Computed properties of HfTi7N8O4 (Imm2)

HfTi7N8O4 was modelled from Hf2N2O (C2/m) by replacing 87.5% of the Hf by Zr in an ordered pattern, then replacing Zr by Ti.

Our DFT code relaxed the cell in HSE06, with our DFT code's soft PAW datasets, plane waves to 420 eV, Gaussian smearing of 0.02 eV. That geometry also served for local-orbital PBEsol+U (SIESTA; U = 3.5 eV on Ti 3d). A copy was also relaxed with r2SCAN (our DFT code).

Computing times, on virtual CPUs of a shared AMD EPYC server
Method | k-points | One run
HSE06 (our DFT code) | 4×4×4 | 2.4 min on 4 CPUs
r2SCAN (our DFT code) | 4×4×4 | 90 s on 1 CPU
PBEsol+U (SIESTA) | 4×4×4 | not given
SCAN (VASP) | 4×4×4 | not given
mTASK (VASP) | 4×4×4 | not given
DD-PBE0 (our DFT code) | 3×3×3 | 1.8 min on 2 CPUs
One run is the wall time to compute the 20-atom cell from scratch, at fixed geometry with those k-points, plus any analysis of its bands, orbitals and charges, which differs between methods. One run of DD-PBE0 (our DFT code) leaves out the run for its permittivity.

Property | Method and value
Band gap (eV) | HSE06 gives 1.81, r2SCAN gives 1.04, PBEsol+U gives 1.25
Formation energy (eV/atom) | HSE06 gives −2.123, r2SCAN gives −2.201
Volume per atom (Å³) | HSE06 gives 14.32, r2SCAN gives 14.46

In HSE06 the gap is direct.

At 0 K, PBEsol in our DFT code finds no imaginary vibration at the zone centre.

data_HfTi7N8O4
_symmetry_space_group_name_H-M 'Imm2'
_symmetry_Int_Tables_number 44
_cell_length_a 5.342
_cell_length_b 10.676
_cell_length_c 10.045
_cell_angle_alpha 90
_cell_angle_beta 90
_cell_angle_gamma 90
loop_
_atom_site_label
_atom_site_fract_x
_atom_site_fract_y
_atom_site_fract_z
N1 0.2485 0.3749 0.2459
N2 0.2548 0.1285 0.2574
O1 0 0 0.9841
O2 0 0.5 0.0016
O3 0 0.26 0.5016
Ti1 0 0 0.8085
Ti2 0.5 0 0.324
Ti3 0 0.2543 0.3215
Ti4 0 0.5 0.1805
Hf1 0 0 0.1766
Ti5 0 0.251 0.6826

Hf has 4 N at 2.10 and 1 O at 1.93 Å; Ti has 4 N at 1.98 to 2.02 and 1 O at 1.76 to 1.82 Å.